Crystal record: Ca3Al3Si2NbO14 (P321)

The starting structure is a calculated one from the Materials Cloud three-dimensional crystals database, as copied in the data set Massive Atomic Diversity.

VASP relaxed the cell in r2SCAN, with PBE PAW potentials (O, Al, Si, Ca_sv, Nb_sv), a 520 eV cutoff, Gaussian smearing of 0.02 eV. That geometry also served for the hybrid HSE06 (VASP). A copy was also relaxed with PBEsol (VASP).

Computing times, on virtual CPUs of a shared Intel Xeon server
Method | k-points | One run
r2SCAN (VASP) | 3×3×4 | 4.2 min on 2 CPUs
PBEsol (VASP) | 3×3×4 | 3.3 min on 1 CPU
revTPSS (VASP) | 3×3×4 | 3.3 min on 6 CPUs
TASK (VASP) | 3×3×4 | 8.1 min on 1 CPU
DD-RSH-CAM (VASP) | 2×2×2 | 7.9 min on 8 CPUs
HSE06 (VASP) | 2×2×3 | 9.3 min on 12 CPUs
One run is the wall time to compute the 23-atom cell from scratch, at fixed geometry with those k-points, plus any analysis of its bands, orbitals and charges, which differs between methods. One run of DD-RSH-CAM (VASP) leaves out the run for its permittivity. Semilocal runs correct the energies, forces and stresses of HSE06 (VASP) for a coarse k-mesh, and a single run's time leaves them out.

The HSE06 k-mesh is coarse, which can put its gap about 0.05 eV off.

data_Ca3Al3Si2NbO14
_symmetry_space_group_name_H-M 'P321'
_symmetry_Int_Tables_number 150
_cell_length_a 8.017
_cell_length_b 8.017
_cell_length_c 4.917
_cell_angle_alpha 90
_cell_angle_beta 90
_cell_angle_gamma 120
loop_
_atom_site_label
_atom_site_fract_x
_atom_site_fract_y
_atom_site_fract_z
O1 0.6667 0.3333 0.2179
O2 0.2265 0.0905 0.2422
O3 0.3158 0.4711 0.321
Al1 0 0.7439 0.5
Si1 0.3333 0.6667 0.4565
Ca1 0 0.4237 0
Nb1 0 0 0

Property | r2SCAN | HSE06 | PBEsol
Band gap (eV) | 4.47 | 5.60 | 3.96
Formation energy (eV/atom) | −3.314 | n/a | −3.102
Volume per atom (Å³) | 11.90 | n/a | 11.79
Mean static permittivity | n/a | n/a | 18.3
Bulk modulus (GPa) | 113 | n/a | 109
Harmonic-mean hole mass (m_e) | n/a | 2.83 | n/a

In r2SCAN the valence edge is mainly O p; the conduction edge is mainly Nb d. The hybrid DD-RSH-CAM in the program VASP disagrees on the band gap, giving 7.64 eV.

At 0 K, PBEsol finds no imaginary vibration at the zone centre.